Relaxed structures: HgWO4

The crystal structure of HgWO4 was changed from I41/a to C2/c or Cmcm. The composition was held, and the atoms and the lattice relaxed within each structure's symmetry.

HgWO4 (C2/c), unstable to distortion according to a learned potential, relaxed in HSE06 (VASP):
{"group": "C2/c", "cell": {"a": 6.823, "b": 13.697, "c": 4.874, "beta": 127.99}, "sites": [["Hg", "4e", 0, 0.1423, 0.75], ["O", "8f", 0.1944, 0.4596, 0.7246], ["O", "8f", 0.2121, 0.3397, 0.2762], ["W", "4e", 0, 0.4254, 0.25]]}

HgWO4 (C2/c), unstable to distortion according to a learned potential, relaxed in PBEsol (VASP):
{"group": "C2/c", "cell": {"a": 6.824, "b": 13.11, "c": 4.876, "beta": 128.45}, "sites": [["Hg", "4e", 0, 0.1513, 0.75], ["O", "8f", 0.1974, 0.4581, 0.7318], ["O", "8f", 0.2116, 0.3319, 0.2733], ["W", "4e", 0, 0.4233, 0.25]]}

HgWO4 (C2/c), unstable to distortion according to a learned potential, relaxed in r2SCAN (VASP):
{"group": "C2/c", "cell": {"a": 6.872, "b": 12.883, "c": 4.879, "beta": 128.3}, "sites": [["Hg", "4e", 0, 0.1508, 0.75], ["O", "8f", 0.1983, 0.4579, 0.7275], ["O", "8f", 0.2048, 0.3279, 0.2613], ["W", "4e", 0, 0.4201, 0.25]]}

HgWO4 (Cmcm), unstable to distortion according to a learned potential, relaxed in PBEsol (VASP):
{"group": "Cmcm", "cell": {"a": 3.769, "b": 15.766, "c": 5.446}, "sites": [["Hg", "4c", 0, 0.3098, 0.75], ["O", "4a", 0, 0, 0], ["O", "4c", 0, 0.4146, 0.25], ["O", "8f", 0, 0.1725, 0.5014], ["W", "4c", 0, 0.0859, 0.75]]}

HgWO4 (Cmcm), unstable to distortion according to a learned potential, relaxed in r2SCAN (VASP):
{"group": "Cmcm", "cell": {"a": 3.778, "b": 15.761, "c": 5.465}, "sites": [["Hg", "4c", 0, 0.3116, 0.75], ["O", "4a", 0, 0, 0], ["O", "4c", 0, 0.4148, 0.25], ["O", "8f", 0, 0.1722, 0.5031], ["W", "4c", 0, 0.086, 0.75]]}
